Relaxed structures: InAuPdSn

In InAuPdSn, every In atom was replaced by Sb or Bi. Each began in the structure of InAuPdSn, and the atoms and the lattice relaxed within its symmetry.

InAuPdSn (P3m1), relaxed in PBE (GPAW):
{"group": "P3m1", "cell": {"a": 4.219, "c": 5.679}, "sites": [["Au", "1a", 0, 0, 0.4984], ["In", "1b", "1/3", "2/3", 0.2354], ["Pd", "1a", 0, 0, 0.9974], ["Sn", "1c", "2/3", "1/3", 0.7688]]}

InAuPdSn (P3m1), relaxed in r2SCAN (GPAW):
{"group": "P3m1", "cell": {"a": 4.18, "c": 5.618}, "sites": [["Au", "1a", 0, 0, 0.4984], ["In", "1b", "1/3", "2/3", 0.2362], ["Pd", "1a", 0, 0, 0.9975], ["Sn", "1c", "2/3", "1/3", 0.768]]}

SbAuPdSn (P3m1), relaxed in PBE (GPAW):
{"group": "P3m1", "cell": {"a": 4.276, "c": 5.657}, "sites": [["Au", "1a", 0, 0, 0.5015], ["Pd", "1a", 0, 0, 0.0002], ["Sb", "1b", "1/3", "2/3", 0.2281], ["Sn", "1c", "2/3", "1/3", 0.7701]]}

SbAuPdSn (P3m1), relaxed in r2SCAN (GPAW):
{"group": "P3m1", "cell": {"a": 4.238, "c": 5.616}, "sites": [["Au", "1a", 0, 0, 0.5017], ["Pd", "1a", 0, 0, 0.9994], ["Sb", "1b", "1/3", "2/3", 0.2293], ["Sn", "1c", "2/3", "1/3", 0.7695]]}

BiAuPdSn (P3m1), relaxed in r2SCAN (GPAW):
{"group": "P3m1", "cell": {"a": 4.319, "c": 5.684}, "sites": [["Au", "1a", 0, 0, 0.5066], ["Bi", "1b", "1/3", "2/3", 0.2313], ["Pd", "1a", 0, 0, 0.9933], ["Sn", "1c", "2/3", "1/3", 0.7688]]}
